Crystal record: BaPbSn2O6 (Pmm2)

The starting structure is that of PbTiO3 (P4mm), with half of the Pb replaced by Ba and Ti replaced by Sn in one ordered arrangement.

How was it computed?
The geometry is from PBEsol (VASP, 520 eV cutoff) under symmetry constraints. Single-point runs followed with the hybrid PBE0@PBE (GPAW) and r2SCAN (VASP). Values from the machine-learned potential MACE-MPA-0+D3(BJ) follow a separate relaxation.

Computing times, on virtual CPUs of a shared server
Method | k-points | One run
PBEsol (VASP) | 7×3×7 | not given
r2SCAN (VASP) | 7×3×7 | not given
PBE0@PBE (GPAW) | 4×2×4 | 7 min on 4 CPUs
MACE-MPA-0+D3(BJ) | n/a | under 1 s on 1 CPU
One run is the wall time to compute the 10-atom cell from scratch, at fixed geometry with those k-points, plus any analysis of its bands, orbitals and charges, which differs between methods.

Spin-orbit coupling is left out of the properties listed below, though the crystal holds Pb.

Where are the atoms?
The crystal is orthorhombic (Pmm2). Its primitive cell in fractional coordinates:
a, b, c = 4.121, 8.219, 4.122 Å; α, β, γ = 90°, 90°, 90°
O 0.5 0 0.461
O 0 0.2565 0.4868
O 0.5 0.2457 0.9621
O 0.5 0.5 0.5131
O 0 0.7435 0.4868
O 0.5 0.7543 0.9621
Sn 0.5 0.2516 0.4551
Sn 0.5 0.7484 0.4551
Ba 0 0 0.9589
Pb 0 0.5 0.8787

Sn has 6 O at 2.03 to 2.09 Å; Pb has 4 O at 2.55 to 2.57 Å.

What is known of its stability?
At 0 K, MACE-MPA-0+D3(BJ) finds it unstable, with imaginary vibration in a supercell of 40 atoms (down to 53i cm⁻¹).

What does the calculation predict?
Band gap (eV): PBEsol gives 0.97, PBE0@PBE gives 3.32, r2SCAN gives 1.77
Formation energy (eV/atom): PBEsol gives −1.892, MACE-MPA-0+D3(BJ) gives −2.046
Volume per atom (Å³): PBEsol gives 13.96, MACE-MPA-0+D3(BJ) gives 14.22
Bulk modulus (GPa): MACE-MPA-0+D3(BJ) gives 128
Harmonic-mean electron mass (m_e): PBEsol gives 0.236

In PBEsol the gap is indirect; the valence edge is mainly O p; the conduction edge is mainly Sn s. In GPAW, PBEsol gives a band gap of 1.09 eV.